Computed properties of Hf2Pd3PtAu2 (C222)

Hf2Pd3PtAu2 was modelled from HfPd2Cu (I4/mmm) by replacing Cu by Au, then replacing 25% of the Pd by Pt in an ordered pattern.

Method
The geometry is from r2SCAN (our DFT code, 500 eV cutoff) under symmetry constraints. Single-point runs followed with RPA@r2SCAN (VASP). Values from PBEsol (our DFT code) follow a separate relaxation.

Computing times, on virtual CPUs of a shared Intel Xeon server
Method | k-points | One run
r2SCAN (our DFT code) | 8×8×6 | 4.7 min on 2 CPUs
PBEsol (our DFT code) | 8×8×6 | 4 min on 1 CPU
r2SCAN+SOC (our DFT code) | 8×8×6 | 6.5 min on 4 CPUs
RPA@r2SCAN (VASP) | n/a | not given
PBEsol+DMFT (w2dynamics) | 8×8×6 | not given
One run is the wall time to compute the 8-atom cell from scratch, at fixed geometry with those k-points, plus any analysis of its bands, orbitals and charges, which differs between methods. The RPA's time for a cell covers about twenty starts of its program, on the primitive cell and several k-meshes, which count as one run. DMFT's k-points and times are for primitive cells, which can have fewer atoms, and one run covers its bands and all the iterations of its loop.

The RPA's numerical error is about 5 meV per atom in a crystal with a clear gap and 15 in one without, or at times three times that, so it doesn't resolve smaller differences. The density of states is a broadened average over interpolated bands, and can be 20% or more from the value at the Fermi level itself.

Structure
The crystal is orthorhombic (C222). Its primitive cell in POSCAR format:
Hf2Pd3PtAu2
1.0
-2.0254 2.0254 4.0299
2.0254 -2.0254 4.0299
4.0491 4.0491 0
Au Pt Pd Hf
2 1 3 2
Direct
0.5 0.5 0.9944
0 0 0.5056
0.5 0 0.25
0 0.5 0.75
0 0.5 0.25
0.5 0 0.75
0 0 0.005
0.5 0.5 0.495

Properties
Property | Method and value
Formation energy (eV/atom) | r2SCAN gives −0.815, PBEsol gives −0.811, RPA@r2SCAN gives −0.800
Volume per atom (Å³) | r2SCAN gives 16.52, PBEsol gives 16.20
Bulk modulus (GPa) | PBEsol gives 205
Density of states within 0.4 eV of E_F (states/eV per atom) | r2SCAN gives 0.28, PBEsol gives 0.29
Shear modulus (GPa) | PBEsol gives 86
Debye temperature from elasticity (K) | PBEsol gives 303

It has no band gap in r2SCAN. VdW-DF2 in the program VASP disagrees on the volume per atom, giving 18.38 Å³. Dynamical mean-field theory (PBEsol+DMFT in w2dynamics; U = 5.1 eV and J = 0.7 eV on Pd d) describes the paramagnet at 600 K. Such results depend on U and J. The paramagnet is a Fermi liquid. It has a mass enhancement of 1.0 and no large unscreened d moment.

Stability
At 0 K, r2SCAN finds no imaginary vibration at the zone centre. Its r2SCAN energy of mixing from HfPd2Au and HfPt2Au in the I4/mmm structure is −9 meV/atom. In RPA@r2SCAN (VASP), at the r2SCAN geometry, this crystal's energy of mixing from HfPd2Au and HfPt2Au in the I4/mmm structure is −7.8 meV/atom. Between two structures, the frozen 4f shell of Hf can add up to 5 meV per atom for each 1% by which their volumes differ.